BaSrHgP2 (P3m1)

BaSrHgP2 was modelled from BaSrZnAs2 (P3m1; itself made from Sr2ZnP2 by substitution) by replacing Zn by Hg, then replacing As by P.

How was it computed?
VASP relaxed the cell in PBEsol, with PBE PAW potentials (P, Sr_sv, Ba_sv, Hg), a 450 eV cutoff, Gaussian smearing of 0.1 eV. A copy was also relaxed with the machine-learned potential PET-OMAD-S.

Computing times, on virtual CPUs of a shared server
Method | k-points | One run
PBEsol (VASP) | 9×9×5 | 1.7 min on 1 CPU
PET-OMAD-S | n/a | under 1 s on 1 CPU
One run is the wall time to compute the 5-atom cell from scratch, at fixed geometry with those k-points, plus any analysis of its bands, orbitals and charges, which differs between methods.

The density of states is a broadened average over interpolated bands, and can be 20% or more from the value at the Fermi level itself. The orbitals' densities at the program's own Fermi level add up to more than the PBEsol density of states. Two such values in three are over 10% too low, and some by half. The formation energy's elemental references include orthorhombic P. A review of the runs doubts the density of states, as the average over energy may be centred away from the program's own Fermi level.

Where are the atoms?
data_BaSrHgP2
_symmetry_space_group_name_H-M 'P3m1'
_symmetry_Int_Tables_number 156
_cell_length_a 4.426
_cell_length_b 4.426
_cell_length_c 8.334
_cell_angle_alpha 90
_cell_angle_beta 90
_cell_angle_gamma 120
loop_
_atom_site_label
_atom_site_fract_x
_atom_site_fract_y
_atom_site_fract_z
Hg1 0 0 0.9619
P1 0 0 0.5241
P2 0.6667 0.3333 0.0104
Sr1 0.3333 0.6667 0.7096
Ba1 0.3333 0.6667 0.2939

What is known of its stability?
At 0 K, PET-OMAD-S finds no imaginary vibration in a supercell of 20 atoms.

What does the calculation predict?
Formation energy (eV/atom): PBEsol gives −0.732, PET-OMAD-S gives −0.737
Volume per atom (Å³): PBEsol gives 28.28, PET-OMAD-S gives 27.95
Bulk modulus (GPa): PET-OMAD-S gives 43
Density of states at E_F (states/eV per atom): PBEsol gives 0.11

It has no band gap in PBEsol, and the states at the Fermi level are mainly P p.